Relaxed structures: Ti6O

Films of Ti6O with (010) faces were cut to different thicknesses. Each has the bulk's composition, and bare surfaces. The in-plane lattice was held at the bulk's, and all atoms relaxed.

Ti6O (Cmmm), relaxed in r2SCAN (VASP):
{"group": "Cmmm", "cell": {"a": 4.465, "b": 8.181, "c": 5.752}, "sites": [["O", "2b", 0, 0.5, 0], ["Ti", "2a", 0, 0, 0], ["Ti", "2d", 0, 0, 0.5], ["Ti", "8n", 0, 0.325, 0.2534]]}

Ti6O (Cmmm), relaxed in PBEsol (Quantum ESPRESSO):
{"group": "Cmmm", "cell": {"a": 4.389, "b": 8.117, "c": 5.701}, "sites": [["O", "2b", 0, 0.5, 0], ["Ti", "2a", 0, 0, 0], ["Ti", "2d", 0, 0, 0.5], ["Ti", "8n", 0, 0.3238, 0.2532]]}

The (010) surface of Ti6O (Cmmm), 4.1 Å film, relaxed in r2SCAN (VASP):
7
Lattice="5.752 0 0 0 4.4651 0 0 0 15.86" pbc="T T F"
Ti 1.472 0 6.613
Ti 4.28 0 6.613
O 0 0 7.93
Ti 0 2.233 7.93
Ti 2.876 2.233 7.93
Ti 1.472 0 9.247
Ti 4.28 0 9.247

The (010) surface of Ti6O (Cmmm), 4.1 Å film, relaxed in PBEsol (Quantum ESPRESSO):
7
Lattice="5.7006 0 0 0 4.3895 0 0 0 15.86" pbc="T T F"
Ti 1.441 0 6.607
Ti 4.259 0 6.607
O 0 0 7.93
Ti 0 2.195 7.93
Ti 2.85 2.195 7.93
Ti 1.441 0 9.253
Ti 4.259 0 9.253

The (010) surface of Ti6O (Cmmm), 8.1 Å film, relaxed in r2SCAN (VASP):
14
Lattice="5.752 0 0 0 4.4651 0 0 0 19.9178" pbc="T T F"
Ti 1.532 0 6.592
Ti 4.22 0 6.592
Ti 2.876 2.233 7.818
O 0 0 7.881
Ti 0 2.233 8.018
Ti 1.489 0 9.284
Ti 4.263 0 9.284
Ti 1.489 2.233 10.634
Ti 4.263 2.233 10.634
Ti 0 0 11.9
O 0 2.233 12.036
Ti 2.876 0 12.1
Ti 1.532 2.233 13.326
Ti 4.22 2.233 13.326

The (010) surface of Ti6O (Cmmm), 8.1 Å film, relaxed in PBEsol (Quantum ESPRESSO):
14
Lattice="5.7006 0 0 0 4.3895 0 0 0 19.9178" pbc="T T F"
Ti 1.494 0 6.602
Ti 4.207 0 6.602
O 0 0 7.91
Ti 2.85 2.195 7.854
Ti 0 2.195 7.997
Ti 1.47 0 9.294
Ti 4.231 0 9.294
Ti 1.47 2.195 10.624
Ti 4.231 2.195 10.624
Ti 0 0 11.921
O 0 2.195 12.007
Ti 2.85 0 12.064
Ti 1.494 2.195 13.315
Ti 4.207 2.195 13.315

The (010) surface of Ti6O (Cmmm), 12.2 Å film, relaxed in r2SCAN (VASP):
21
Lattice="5.752 0 0 0 4.4651 0 0 0 23.9756" pbc="T T F"
Ti 1.545 0 6.567
Ti 4.207 0 6.567
O 0 0 7.846
Ti 2.876 2.233 7.789
Ti 0 2.233 8.022
Ti 1.472 0 9.288
Ti 4.281 0 9.288
Ti 1.467 2.233 10.56
Ti 4.285 2.233 10.56
Ti 0 0 11.988
Ti 2.876 0 11.988
O 0 2.233 11.988
Ti 1.467 2.233 13.416
Ti 4.285 2.233 13.416
Ti 1.472 0 14.688
Ti 4.281 0 14.688
Ti 0 2.233 15.953
O 0 0 16.13
Ti 2.876 2.233 16.186
Ti 1.545 0 17.409
Ti 4.207 0 17.409

The (010) surface of Ti6O (Cmmm), 12.2 Å film, relaxed in PBEsol (Quantum ESPRESSO):
21
Lattice="5.7006 0 0 0 4.3895 0 0 0 23.9756" pbc="T T F"
Ti 1.511 0 6.603
Ti 4.19 0 6.603
Ti 2.85 2.195 7.842
O 0 0 7.899
Ti 0 2.195 8.031
Ti 1.453 0 9.325
Ti 4.247 0 9.325
Ti 1.453 2.195 10.569
Ti 4.247 2.195 10.569
Ti 0 0 11.988
Ti 2.85 0 11.988
O 0 2.195 11.988
Ti 1.453 2.195 13.407
Ti 4.247 2.195 13.407
Ti 1.453 0 14.65
Ti 4.247 0 14.65
Ti 0 2.195 15.944
O 0 0 16.077
Ti 2.85 2.195 16.134
Ti 1.511 0 17.372
Ti 4.19 0 17.372
